Magnetic moments of CaMgCoF6 (P-31c)

The starting structure is that of LiCaCrF6 (P-31c), with Cr replaced by Co, and Li replaced by Mg.

VASP relaxed the atoms and the lattice in PBE+U, with PBE PAW potentials (F, Mg, Ca_pv, Co), a 520 eV cutoff, Gaussian smearing of 0.05 eV, U = 3.32 eV on Co d and 5×5×2 k-points along the computed cell's own vectors. r2SCAN was run once at that geometry, with no U, from the same starting spins. The spins are collinear and spin–orbit coupling is left out, so no moment has an orbital part. An atom's moment is the part within a sphere round it, so the atoms' moments needn't add up to the cell's. In a test, such moments on V to Ni lay typically 0.2 to 0.4 μB from measured ordered moments. In a test, a search of spin orders like the one below ended with antiparallel spins for three in four known antiferromagnets, and with parallel ones for seven in eight ferromagnets.

Computing times, on virtual CPUs of a shared Intel Xeon server
Method | k-points | Work | Runs | Total CPU time
PBE+U (VASP) | 5×5×2 | 1 cell of 18 atoms, relaxed | 3 | 31 min
r2SCAN (VASP) | 5×5×2 | 1 cell of 18 atoms, fixed geometry | 1 | 40 min
A total includes any relaxation, mostly from another method's geometry, and further runs for band edges, spin states, other properties or references, whose cells and meshes can differ.

The PBE+U formation energy is against the pure elements, each relaxed by the same method but with no U on Co. It includes the fitted corrections of Wang et al. (2021) that the Materials Project uses: −0.462 eV for each F and −1.638 eV for each Co. In a test on known compounds, such values lay typically 0.05 eV per atom from measured enthalpies, and over 0.18 in one case of ten. It doesn't show whether the crystal is stable against other compounds.

The crystal is trigonal (P-31c). Its 18-atom cell in POSCAR format:
CaMgCoF6
1.0
5.2935 0 0
-2.6468 4.5843 0
0 0 9.8031
F Mg Ca Co
12 2 2 2
Direct
0.6454 0.6529 0.139
0.0075 0.3546 0.139
0.3546 0.0075 0.639
0.9925 0.6454 0.861
0.3471 0.3546 0.361
0.0075 0.6529 0.361
0.6529 0.0075 0.861
0.6454 0.9925 0.361
0.9925 0.3471 0.639
0.3471 0.9925 0.139
0.6529 0.6454 0.639
0.3546 0.3471 0.861
0.3333 0.6667 0.25
0.6667 0.3333 0.75
0 0 0
0 0 0.5
0.6667 0.3333 0.25
0.3333 0.6667 0.75

Spin moments in μB, in the same order of atoms:
PBE+U: 0.03 0.03 0.03 0.03 0.03 0.03 0.03 0.03 0.03 0.03 0.03 0.03 0.00 0.00 0.01 0.01 2.79 2.79
r2SCAN: 0.03 0.03 0.03 0.03 0.03 0.03 0.03 0.03 0.03 0.03 0.03 0.03 0.00 0.00 0.01 0.01 2.76 2.76

Net spin moment of the 18-atom cell: PBE+U gives 6.00 μB, r2SCAN gives 6.00 μB
Formation energy: PBE+U gives −3.486 eV/atom
Volume: PBE+U gives 13.22 Å³ per atom

In PBE+U the state given has parallel spins, and a gap at the computed k-points. Its spins started with sizes of 4 μB on Co. The crystal was first relaxed from a start with parallel spins, and one other pattern of signs was then tried at that geometry. The first state is the one given. The other had antiparallel spins that cancel, and lay within 1 meV per atom of Co of it, above or below. So small a difference leaves the true order open. The relaxation kept the symmetry of the atoms and their starting spins. Any distortions of under 0.02 Å were then averaged out.